Relaxed structures: Pb4SSe2Te

One point defect at a time was put into Pb4SSe2Te: S vacancy; Te-on-S antisite. The perfect cell has 32 atoms. Its lattice was held, and the atoms relaxed.

Pb4SSe2Te (P-1), relaxed in r2SCAN (VASP):
{"group": "P-1", "cell": {"a": 4.396, "b": 7.595, "c": 7.621, "alpha": 80.58, "beta": 73.24, "gamma": 90.0}, "sites": [["Pb", "2i", 0.1217, 0.8906, 0.7568], ["Pb", "2i", 0.3686, 0.6392, 0.2634], ["S", "1d", 0.5, 0, 0], ["Se", "2i", 0.2604, 0.252, 0.4814], ["Te", "1c", 0, 0.5, 0]]}

Pb4SSe2Te (P-1), relaxed in PBEsol (Quantum ESPRESSO):
{"group": "P-1", "cell": {"a": 4.336, "b": 7.485, "c": 7.516, "alpha": 80.58, "beta": 73.24, "gamma": 90.0}, "sites": [["Pb", "2i", 0.1215, 0.8918, 0.7566], ["Pb", "2i", 0.3687, 0.6406, 0.263], ["S", "1d", 0.5, 0, 0], ["Se", "2i", 0.2618, 0.2529, 0.4793], ["Te", "1c", 0, 0.5, 0]]}

Pb4SSe2Te (P-1), relaxed in LDA (CP2K):
{"group": "P-1", "cell": {"a": 4.276, "b": 7.373, "c": 7.412, "alpha": 99.36, "beta": 106.76, "gamma": 90.0}, "sites": [["Pb", "2i", 0.1218, 0.8916, 0.2437], ["Pb", "2i", 0.3686, 0.6403, 0.7366], ["S", "1d", 0.5, 0, 0], ["Se", "2i", 0.262, 0.2529, 0.5209], ["Te", "1c", 0, 0.5, 0]]}

A neutral S vacancy in Pb4SSe2Te (P-1), 32-atom cell, relaxed in r2SCAN (VASP):
{"group": "P-1", "cell": {"a": 9.835, "b": 9.839, "c": 11.606, "alpha": 89.8, "beta": 65.0, "gamma": 72.38}, "sites": [["Pb", "2i", 0.0649, 0.7796, 0.4174], ["Pb", "2i", 0.0698, 0.2808, 0.9205], ["Pb", "2i", 0.1894, 0.3394, 0.2284], ["Pb", "2i", 0.1901, 0.8349, 0.7303], ["Pb", "2i", 0.3073, 0.915, 0.0186], ["Pb", "2i", 0.3107, 0.4087, 0.5209], ["Pb", "2i", 0.4317, 0.9712, 0.3326], ["Pb", "2i", 0.4395, 0.4706, 0.8304], ["S", "1g", 0, 0.5, 0.5], ["S", "2i", 0.4963, 0.2521, 0.2509], ["Se", "2i", 0.1178, 0.0563, 0.3039], ["Se", "2i", 0.1225, 0.5525, 0.8086], ["Se", "2i", 0.3765, 0.6956, 0.4465], ["Se", "2i", 0.3873, 0.1915, 0.9437], ["Te", "2i", 0.2463, 0.6285, 0.1237], ["Te", "2i", 0.2503, 0.1228, 0.6288]]}

A neutral S vacancy in Pb4SSe2Te (P-1), 32-atom cell, relaxed in PBEsol (Quantum ESPRESSO):
{"group": "P-1", "cell": {"a": 9.7, "b": 9.701, "c": 11.443, "alpha": 89.76, "beta": 65.0, "gamma": 72.38}, "sites": [["Pb", "2i", 0.0647, 0.779, 0.4182], ["Pb", "2i", 0.0704, 0.28, 0.9211], ["Pb", "2i", 0.1889, 0.339, 0.2289], ["Pb", "2i", 0.1908, 0.834, 0.7308], ["Pb", "2i", 0.3065, 0.9156, 0.0177], ["Pb", "2i", 0.3108, 0.4091, 0.5203], ["Pb", "2i", 0.4312, 0.9723, 0.3323], ["Pb", "2i", 0.4402, 0.4707, 0.8299], ["S", "1g", 0, 0.5, 0.5], ["S", "2i", 0.497, 0.2513, 0.2504], ["Se", "2i", 0.1171, 0.0553, 0.3035], ["Se", "2i", 0.1221, 0.5509, 0.8085], ["Se", "2i", 0.3769, 0.6964, 0.4475], ["Se", "2i", 0.3893, 0.1921, 0.9441], ["Te", "2i", 0.2458, 0.6288, 0.1235], ["Te", "2i", 0.25, 0.1227, 0.6295]]}

A neutral S vacancy in Pb4SSe2Te (P-1), 32-atom cell, relaxed in LDA (CP2K):
{"group": "P-1", "cell": {"a": 9.565, "b": 9.566, "c": 11.272, "alpha": 89.69, "beta": 65.02, "gamma": 72.34}, "sites": [["Pb", "2i", 0.065, 0.7792, 0.4179], ["Pb", "2i", 0.0706, 0.2796, 0.9217], ["Pb", "2i", 0.1888, 0.3392, 0.2287], ["Pb", "2i", 0.1897, 0.8344, 0.732], ["Pb", "2i", 0.3053, 0.9168, 0.0175], ["Pb", "2i", 0.3107, 0.4089, 0.5207], ["Pb", "2i", 0.431, 0.9718, 0.3322], ["Pb", "2i", 0.4407, 0.4707, 0.8294], ["S", "1g", 0, 0.5, 0.5], ["S", "2i", 0.4964, 0.2516, 0.2507], ["Se", "2i", 0.1169, 0.0555, 0.3033], ["Se", "2i", 0.122, 0.5506, 0.8087], ["Se", "2i", 0.3766, 0.6967, 0.448], ["Se", "2i", 0.3903, 0.1921, 0.9442], ["Te", "2i", 0.2459, 0.629, 0.1233], ["Te", "2i", 0.2501, 0.1225, 0.6296]]}

A neutral Te-on-S antisite in Pb4SSe2Te (P-1), 32-atom cell, relaxed in r2SCAN (VASP):
{"group": "P-1", "cell": {"a": 9.835, "b": 9.839, "c": 11.606, "alpha": 89.8, "beta": 65.0, "gamma": 72.38}, "sites": [["Pb", "2i", 0.0654, 0.7811, 0.4178], ["Pb", "2i", 0.0675, 0.2923, 0.9136], ["Pb", "2i", 0.1857, 0.3383, 0.2311], ["Pb", "2i", 0.2019, 0.8316, 0.7132], ["Pb", "2i", 0.3095, 0.412, 0.5196], ["Pb", "2i", 0.3259, 0.9063, 0.0226], ["Pb", "2i", 0.4335, 0.4763, 0.8336], ["Pb", "2i", 0.4357, 0.9701, 0.331], ["S", "1g", 0, 0.5, 0.5], ["S", "2i", 0.4992, 0.7498, 0.7498], ["Se", "2i", 0.1202, 0.5636, 0.8023], ["Se", "2i", 0.1223, 0.053, 0.3074], ["Se", "2i", 0.3706, 0.1989, 0.9433], ["Se", "2i", 0.3878, 0.6921, 0.4343], ["Te", "1a", 0, 0, 0], ["Te", "2i", 0.2495, 0.128, 0.6231], ["Te", "2i", 0.2509, 0.6242, 0.1278]]}

A neutral Te-on-S antisite in Pb4SSe2Te (P-1), 32-atom cell, relaxed in PBEsol (Quantum ESPRESSO):
{"group": "P-1", "cell": {"a": 9.7, "b": 9.701, "c": 11.443, "alpha": 89.76, "beta": 65.0, "gamma": 72.38}, "sites": [["Pb", "2i", 0.0652, 0.7796, 0.4193], ["Pb", "2i", 0.0659, 0.2932, 0.9142], ["Pb", "2i", 0.1871, 0.3372, 0.2313], ["Pb", "2i", 0.2014, 0.8321, 0.713], ["Pb", "2i", 0.31, 0.4133, 0.5188], ["Pb", "2i", 0.3264, 0.9072, 0.022], ["Pb", "2i", 0.4319, 0.4772, 0.8341], ["Pb", "2i", 0.4358, 0.9717, 0.3305], ["S", "1g", 0, 0.5, 0.5], ["S", "2i", 0.4993, 0.7505, 0.7501], ["Se", "2i", 0.1198, 0.5633, 0.8016], ["Se", "2i", 0.1208, 0.0519, 0.3067], ["Se", "2i", 0.3704, 0.2005, 0.9433], ["Se", "2i", 0.3889, 0.6928, 0.4339], ["Te", "1a", 0, 0, 0], ["Te", "2i", 0.2496, 0.1284, 0.6235], ["Te", "2i", 0.2508, 0.6248, 0.1282]]}

A neutral Te-on-S antisite in Pb4SSe2Te (P-1), 32-atom cell, relaxed in LDA (CP2K):
{"group": "P-1", "cell": {"a": 9.565, "b": 9.566, "c": 11.272, "alpha": 89.69, "beta": 65.02, "gamma": 72.34}, "sites": [["Pb", "2i", 0.0653, 0.7799, 0.4193], ["Pb", "2i", 0.0663, 0.2932, 0.9143], ["Pb", "2i", 0.1868, 0.3372, 0.2312], ["Pb", "2i", 0.2014, 0.8319, 0.7129], ["Pb", "2i", 0.3102, 0.4131, 0.5191], ["Pb", "2i", 0.3263, 0.907, 0.0222], ["Pb", "2i", 0.4323, 0.4767, 0.8339], ["Pb", "2i", 0.4356, 0.9712, 0.3305], ["S", "1g", 0, 0.5, 0.5], ["S", "2i", 0.4986, 0.7505, 0.7503], ["Se", "2i", 0.1195, 0.5636, 0.8016], ["Se", "2i", 0.1209, 0.0517, 0.3069], ["Se", "2i", 0.3702, 0.2005, 0.9433], ["Se", "2i", 0.3891, 0.693, 0.434], ["Te", "1a", 0, 0, 0], ["Te", "2i", 0.2494, 0.1285, 0.6233], ["Te", "2i", 0.2509, 0.6245, 0.1282]]}
